Orthorhombic Ga2AlB3P6 from first principles

Ga2AlB3P6 was modelled from Ga2AlB3N6 (Amm2; itself made from BN by substitution) by replacing N by P.

Structure relaxed by PBE+D3(BJ) in the program VASP. Also run on that structure: the hybrid PBE0@PBE (GPAW) and r2SCAN+D3(BJ) (VASP).

Computing times, on virtual CPUs of a shared server
Method | k-points | One run
PBE+D3(BJ) (VASP) | 9×9×5 | not given
r2SCAN+D3(BJ) (VASP) | 9×9×5 | not given
PBE0@PBE (GPAW) | 5×5×3 | 11 min on 6 CPUs
One run is the wall time to compute the 12-atom cell from scratch, at fixed geometry with those k-points, plus any analysis of its bands, orbitals and charges, which differs between methods.

A machine-learned potential finds that this structure, once disturbed, distorts and gains at least 661 meV per atom. The PBE0@PBE k-mesh misses a band edge, which was reached by a step of 0.50 eV along the PBE+D3(BJ) bands. The formation energy's elemental references include orthorhombic P. In PBE+D3(BJ), the conduction edge lies off the points of symmetry and was only roughly located, which at times puts the electron mass 10% or more off.

Band gap (eV): PBE+D3(BJ) gives 0.70, PBE0@PBE gives 1.96, r2SCAN+D3(BJ) gives 0.94
Formation energy (eV/atom): PBE+D3(BJ) gives 0.516
Volume per atom (Å³): PBE+D3(BJ) gives 19.81
Harmonic-mean electron mass (m_e): PBE+D3(BJ) gives 0.224

In PBE+D3(BJ) the gap is indirect; the valence edge is mainly P p; the conduction edge is mainly B p.

In PBE+D3(BJ) it is unstable against its elements.

data_Ga2AlB3P6
_symmetry_space_group_name_H-M 'Amm2'
_symmetry_Int_Tables_number 38
_cell_length_a 7
_cell_length_b 3.615
_cell_length_c 18.792
_cell_angle_alpha 90
_cell_angle_beta 90
_cell_angle_gamma 90
loop_
_atom_site_label
_atom_site_fract_x
_atom_site_fract_y
_atom_site_fract_z
B1 0.5 0 0.1109
B2 0.5 0 0.7775
B3 0.5 0 0.4443
P1 0 0 0.1119
P2 0.5 0 0.5553
P3 0 0 0.778
P4 0.5 0 0.222
P5 0 0 0.4441
P6 0.5 0 0.8887
Al1 0 0 0.0002
Ga1 0 0 0.6672
Ga2 0 0 0.3332